Relaxed structures: TiSTe

In a sheet of TiSTe, one Te atom in 12 was replaced by Cl or As. All runs used one cell of 36 atoms, in which the atoms and the in-plane lattice relaxed.

A sheet of TiSTe, relaxed in PBEsol:
36
Lattice="10.5933 -6.116 0 0 12.2321 0 0 0 16.092" pbc="T T F"
Te 5.297 -3.058 6.478
Te 8.828 -3.058 6.478
Te 0 0 6.478
Te 3.531 0 6.478
Te 7.062 0 6.478
Te 1.766 3.058 6.478
Te 5.297 3.058 6.478
Te 8.828 3.058 6.478
Te 0 6.116 6.478
Te 3.531 6.116 6.478
Te 7.062 6.116 6.478
Te 1.766 9.174 6.478
Ti 8.828 -5.097 8.365
Ti 3.531 -2.039 8.365
Ti 7.062 -2.039 8.365
Ti 1.766 1.019 8.365
Ti 5.297 1.019 8.365
Ti 8.828 1.019 8.365
Ti 0 4.077 8.365
Ti 3.531 4.077 8.365
Ti 7.062 4.077 8.365
Ti 1.766 7.135 8.365
Ti 5.297 7.135 8.365
Ti 0 10.193 8.365
S 7.062 -4.077 9.584
S 1.766 -1.019 9.584
S 5.297 -1.019 9.584
S 8.828 -1.019 9.584
S 0 2.039 9.584
S 3.531 2.039 9.584
S 7.062 2.039 9.584
S 1.766 5.097 9.584
S 5.297 5.097 9.584
S 8.828 5.097 9.584
S 0 8.155 9.584
S 3.531 8.155 9.584

Cl substituting for Te in a sheet of TiSTe, 1 in 12, relaxed in PBEsol:
36
Lattice="10.5357 -6.0828 0 0 12.1655 0 0 0 16.092" pbc="T T F"
Te 5.249 -3.03 6.446
Te 7.024 0 6.444
Te 5.287 3.052 6.446
Te 0 6.061 6.446
Te 3.512 6.083 6.444
Te 8.773 -3.065 6.456
Te 3.494 0.017 6.456
Te 1.762 3.017 6.456
Te 8.804 3.048 6.456
Te 7.041 6.1 6.456
Te 1.732 9.131 6.456
Cl 0 0 6.921
Ti 3.485 -2.012 8.344
Ti 6.999 -2.011 8.339
Ti 5.294 1.027 8.339
Ti 8.778 0.984 8.339
Ti 0 4.025 8.344
Ti 3.537 4.071 8.339
Ti 7.05 4.07 8.344
Ti 1.758 7.067 8.339
Ti 5.242 7.11 8.339
Ti 8.745 -5.049 8.365
Ti 1.791 1.034 8.365
Ti 0 10.098 8.365
S 7.021 -4.054 9.593
S 1.755 -1.013 9.603
S 5.262 -1.005 9.583
S 8.775 -1.023 9.583
S 0 2.026 9.603
S 3.514 2.029 9.593
S 7.034 2.029 9.583
S 1.76 5.059 9.583
S 5.274 5.078 9.583
S 8.781 5.07 9.603
S 0 8.107 9.593
S 3.501 8.111 9.583

As substituting for Te in a sheet of TiSTe, 1 in 12, relaxed in PBEsol:
36
Lattice="10.5409 -6.0858 0 0 12.1715 0 0 0 16.092" pbc="T T F"
Te 8.811 -3.09 6.467
Te 5.273 -3.044 6.452
Te 3.459 0 6.467
Te 7.027 0 6.453
Te 1.73 2.996 6.467
Te 5.268 3.041 6.452
Te 8.812 3.09 6.467
Te 0 6.089 6.452
Te 3.514 6.086 6.453
Te 7.082 6.086 6.467
Te 1.729 9.176 6.467
As 0 0 6.702
Ti 7.04 -2.042 8.344
Ti 5.253 1.01 8.344
Ti 8.789 1.032 8.344
Ti 3.501 4.044 8.344
Ti 1.752 7.118 8.344
Ti 5.288 7.095 8.344
Ti 8.856 -5.113 8.389
Ti 3.515 -2.029 8.359
Ti 1.685 0.973 8.389
Ti 0 4.059 8.359
Ti 7.026 4.056 8.359
Ti 0 10.226 8.389
S 7.036 -4.062 9.57
S 1.791 -1.034 9.644
S 5.28 -1.017 9.569
S 8.781 -1.005 9.569
S 3.505 2.023 9.57
S 7.02 2.021 9.569
S 0 2.068 9.644
S 1.76 5.081 9.569
S 5.261 5.069 9.569
S 8.75 5.052 9.644
S 0 8.125 9.57
S 3.521 8.107 9.569
